Trigonal RbNaHg2Br6 from first principles

The starting structure is a calculated one from the Alexandria database (agm004955382).

Our DFT code relaxed the cell in PBEsol, with our DFT code's soft PAW datasets, plane waves to 420 eV, Gaussian smearing of 0.02 eV. That geometry also served for the hybrid HSE06 (our DFT code) and the hybrid HSE12s+SOC (our DFT code). A copy was also relaxed with the machine-learned potential PET-OMat-S.

Computing times, on virtual CPUs of a shared AMD EPYC server
Method | k-points | One run
PBEsol (our DFT code) | 4×4×4 | 27 s on 1 CPU
r2SCAN (VASP) | 4×4×4 | not given
HSE06 (our DFT code) | 2×2×2 | 44 s on 1 CPU
HSE12s+SOC (our DFT code) | 2×2×2 | 2.1 min on 2 CPUs
PET-OMat-S | n/a | under 1 s on 1 CPU
One run is the wall time to compute the 10-atom cell from scratch, at fixed geometry with those k-points, plus any analysis of its bands, orbitals and charges, which differs between methods. Semilocal runs correct the energies, forces and stresses of HSE06 (our DFT code) and HSE12s+SOC (our DFT code) for a coarse k-mesh, and a single run's time leaves them out.

The formation energy's elemental references include the Br2 molecule. HSE12s is a refit of the screened hybrid HSE06, with more exact exchange of half the range. The HSE06 k-mesh is coarse, which can put its gap about 0.05 eV off.

{"space_group": "R-3 (No. 148, hexagonal axes)", "abc_angstrom": [7.116, 7.116, 24.848], "angles": [90, 90, 120], "sites": [["Na", "3b", 0, 0, 0.5], ["Br", "18f", 0.3298, 0.013, 0.1028], ["Rb", "3a", 0, 0, 0], ["Hg", "6c", 0, 0, 0.169]]}

Rb has 6 Br at 3.44 Å; Na has 6 Br at 2.94 Å; Hg has 6 Br at 2.79 to 2.83 Å.

Property | Method and value
Band gap (eV) | PBEsol gives 2.17, HSE06 gives 3.30, HSE12s+SOC gives 3.28
Formation energy (eV/atom) | PBEsol gives −1.065, PET-OMat-S gives −1.059
Volume per atom (Å³) | PBEsol gives 36.32, PET-OMat-S gives 39.02
Bulk modulus (GPa) | PBEsol gives 11, PET-OMat-S gives 10
Harmonic-mean electron mass (m_e) | PBEsol gives 0.488, HSE06 gives 0.494, HSE12s+SOC gives 0.498
Shear modulus (GPa) | PBEsol gives 5, PET-OMat-S gives 3
Debye temperature from elasticity (K) | PBEsol gives 102, PET-OMat-S gives 77
Highest TO phonon at Γ (cm⁻¹) | PBEsol gives 158, PET-OMat-S gives 144

In PBEsol the gap is nearly direct; the valence edge is mainly Br p; the conduction edge is mainly Hg s and Br p.

At 0 K, PBEsol finds no imaginary vibration at the zone centre.